Tetragonal Ni4Zn3 from first principles

Ni4Zn3 was derived from Ni4Cu3 (I4/mmm) by replacing Cu by Ag, then replacing Ag by Zn.

Method
Structure relaxed by PBEsol in a DFT program. Also run on that structure: the hybrid HSE06. Relaxed separately: the machine-learned potential PET-OMat-S and r2SCAN.

Computing times, on virtual CPUs of a shared AMD EPYC server
Method | k-points | One run
PBEsol | 12×12×12 | 70 s on 1 CPU
r2SCAN | 12×12×12 | 56 s on 1 CPU
HSE06 | 10×10×10 | 43 s on 12 CPUs
PET-OMat-S | n/a | under 1 s on 1 CPU
PBEsol+DMFT (w2dynamics) | 14×14×14 | not given
One run is the wall time to compute the 7-atom cell from scratch, at fixed geometry with those k-points, plus any analysis of its bands, orbitals and charges, which differs between methods. DMFT's k-points and times are for primitive cells, which can have fewer atoms, and one run covers its bands and all the iterations of its loop.

The properties listed below are for a state with no moment on Ni. HSE06 tends to make a metal's bands too wide and its moments too large, so a GGA is often nearer to measurement. The density of states is a broadened average over interpolated bands, and can be 20% or more from the value at the Fermi level itself.

Structure
The crystal is tetragonal (I4/mmm). Its primitive cell in POSCAR format:
Ni4Zn3
1.0
-2.583 0 0
0 2.583 0
1.2915 -1.2915 -12.0494
Ni Zn
4 3
Direct
0.8626 0.8626 0.7251
0.1374 0.1374 0.2749
0.5705 0.5705 0.141
0.4295 0.4295 0.859
0 0 0
0.707 0.707 0.4139
0.293 0.293 0.5861

Properties
Property | PBEsol | HSE06 | PET-OMat-S | r2SCAN
Formation energy (eV/atom) | −0.133 | n/a | −0.122 | −0.098
Volume per atom (Å³) | 11.48 | n/a | 12.02 | 11.58
Bulk modulus (GPa) | n/a | n/a | 138 | 158
Density of states at E_F (states/eV per atom) | 0.86 | 0.50 | n/a | 0.80
Shear modulus (GPa) | n/a | n/a | 49 | 60
Debye temperature from elasticity (K) | n/a | n/a | 351 | 383
Highest phonon at Γ (cm⁻¹) | n/a | n/a | 265 | 280

It has no band gap in PBEsol, and the states at the Fermi level are mainly Ni d. It has none in HSE06 either. Dynamical mean-field theory (PBEsol+DMFT in w2dynamics; U = 8.5 eV and J = 0.93 eV on Ni d) describes the paramagnet at 600 K. Such results depend on U and J. The paramagnet is a Fermi liquid. It has a mass enhancement of 1.7 and no large unscreened d moment.

Stability
At 0 K, r2SCAN finds no imaginary vibration at the zone centre.